Relaxed structures: LiH2OBr

In LiH2OBr, one Br atom in 8 was replaced by Se or I. All runs used one cell of 40 atoms, in which the atoms and the lattice relaxed.

LiH2OBr (Cmcm), relaxed in PBEsol (Quantum ESPRESSO):
{"group": "Cmcm", "cell": {"a": 8.024, "b": 7.865, "c": 7.786}, "sites": [["Br", "8g", 0.2444, 0.0328, 0.25], ["H", "16h", 0.0971, 0.3092, 0.567], ["Li", "4a", 0, 0, 0], ["Li", "4c", 0, 0.3055, 0.25], ["O", "8f", 0, 0.2581, 0.5039]]}

Se substituting for Br in LiH2OBr (Cmcm), 1 in 8, spin-polarized, relaxed in PBEsol (Quantum ESPRESSO):
40
Lattice="0.0134 7.8186 0 -8.1693 -0.0146 0 4.0779 -3.902 7.6894" pbc="T T T"
Li -0.084 -0.01 0.033
O -4.04 1.904 0.046
Li -4.084 3.912 0.019
O -0.029 5.772 0.024
H -3.245 1.51 0.518
H -7.399 5.393 0.509
H -0.792 5.352 0.528
H -4.804 1.504 0.577
Br -1.988 0.242 1.922
Se -6.156 0.263 1.922
Li 0.026 2.336 1.922
Br -2.066 4.131 1.922
Br -6.074 4.159 1.922
Li -4.046 6.378 1.922
H -4.804 1.504 3.268
H -3.245 1.51 3.327
H -0.792 5.352 3.317
H 0.77 5.408 3.336
Li -0.084 -0.01 3.812
O -4.04 1.904 3.799
Li -4.084 3.912 3.826
O -0.029 5.772 3.82
O -4.051 -1.906 3.876
O -0.034 2.024 3.905
H -4.842 -1.493 4.339
H -3.278 -1.504 4.376
H -0.803 2.44 4.398
H 0.762 2.4 4.389
Br 1.991 -0.24 5.659
Li -0.028 -2.41 5.782
Br -2.005 -0.258 5.782
Li -4.106 1.492 5.752
Br 2.087 3.659 5.752
Br -2.087 3.662 5.875
H -3.33 -1.517 7.146
H 3.275 -1.462 7.136
H -0.751 2.424 7.195
H 0.813 2.413 7.158
O 4.044 -1.878 7.629
O 0.04 2.01 7.658

I substituting for Br in LiH2OBr (Cmcm), 1 in 8, relaxed in PBEsol (Quantum ESPRESSO):
40
Lattice="0.0075 7.9306 0 -8.1187 -0.0077 0 4.0556 -3.9614 7.835" pbc="T T T"
O -0.017 5.88 0.016
H -3.232 1.544 0.49
H -4.788 1.554 0.466
H -7.348 5.511 0.525
H -0.787 5.458 0.503
I -6.121 0.218 1.959
Br -2.007 0.267 1.959
Li -0.046 2.443 1.959
Br -6.051 4.224 1.959
Br -2.069 4.237 1.959
Li -3.899 6.29 1.959
H -3.232 1.544 3.427
H -0.787 5.458 3.414
H 0.771 5.519 3.393
H -4.788 1.554 3.451
O -3.999 1.949 3.935
O -0.017 5.88 3.902
O -4.027 -1.953 3.966
Li -0.124 0.005 3.973
O -0.06 2.055 3.957
Li -4.053 3.962 3.955
H -4.821 -1.524 4.405
H 0.747 2.426 4.423
H -3.264 -1.553 4.484
H -0.811 2.492 4.465
Li 0.031 -2.454 5.863
Br -1.999 -0.28 5.896
Br 1.998 -0.252 5.86
Li -4.025 1.508 5.889
Br -2.058 3.709 5.892
Br 2.064 3.689 5.857
H -3.316 -1.543 7.33
H 3.244 -1.469 7.287
H -0.758 2.446 7.348
H 0.799 2.416 7.269
O 0.057 -2.012 7.818
O 3.996 -1.907 7.796
Li 0.003 0.001 7.798
O 0.036 2.017 7.786
Li 3.939 3.974 7.779
